Relaxed structures: CSi5

The amount of B in CSi5 was varied, by putting it in place of one Si atom (site 1 of 3) in cells of 48 and 12 atoms. In each cell the atoms and the lattice relaxed.

B substituting for Si (site 1 of 3) in CSi5 (C2/m), 2.5% B, relaxed in PBE:
48
Lattice="5.1449 5.4333 -5.7868 5.1449 -5.4333 -5.7868 -7.2123 5.4333 -5.7941" pbc="T T T"
C 2.082 5.433 -15.288
C 2.025 5.433 -13.65
Si 5.089 3.562 -13.396
Si 1.979 1.857 -13.305
Si 4.215 1.483 -12.782
Si 3.855 5.433 -12.776
Si 1.126 3.965 -12.744
Si 1.126 6.901 -12.744
Si 7.469 0 -10.368
Si 3.944 1.448 -10.438
Si -2.104 1.461 -10.373
Si 0.902 3.913 -10.402
Si -1.819 5.433 -10.395
Si 0.902 6.953 -10.402
Si -2.104 9.406 -10.373
B 1.325 0 -10.315
Si 0.189 1.671 -9.894
Si 6.175 1.863 -9.836
Si -3.037 3.544 -9.807
Si 3.132 3.559 -9.831
Si -3.037 7.322 -9.807
C 2.943 0 -9.6
C 0.014 5.433 -9.523
C 3.003 0 -7.92
C -0.042 5.433 -7.887
Si -0.056 1.872 -7.609
Si 3.038 -3.548 -7.539
Si 6.118 -1.875 -7.545
Si 6.118 1.875 -7.545
Si 3.038 3.548 -7.539
Si -3.166 3.577 -7.518
Si 2.137 -1.458 -6.969
Si 4.833 0 -7.038
Si 2.137 1.458 -6.969
Si -0.93 3.951 -6.995
Si 1.784 5.433 -7.003
Si 5.251 -3.966 -6.933
Si 5.251 3.966 -6.933
Si -4.35 5.433 -6.753
Si -1.201 3.985 -4.651
Si 1.956 -1.478 -4.605
Si -0.734 0 -4.561
Si 1.956 1.478 -4.605
Si -4.956 3.762 -4.108
Si -2.013 1.874 -4.044
Si 1.03 3.57 -4.049
C 1.095 0 -3.662
C 1.031 0 -2.011

B substituting for Si (site 1 of 3) in CSi5 (C2/m), 10% B, relaxed in PBE:
12
Lattice="2.2516 0 -5.6739 -6.1006 0 0.2338 -3.0503 5.339 0.1169" pbc="T T T"
B -0.551 0 -4.374
Si -0.992 3.859 -4.373
Si -4.042 1.48 -4.256
Si -1.697 1.628 -3.916
Si -4.747 3.711 -3.799
C 1.048 0 -3.69
C -5.044 0 -1.8
Si -2.074 1.806 -1.643
Si -5.124 3.533 -1.526
Si -2.883 3.887 -1.045
Si -5.933 1.452 -0.928
Si -3.256 0 -0.824
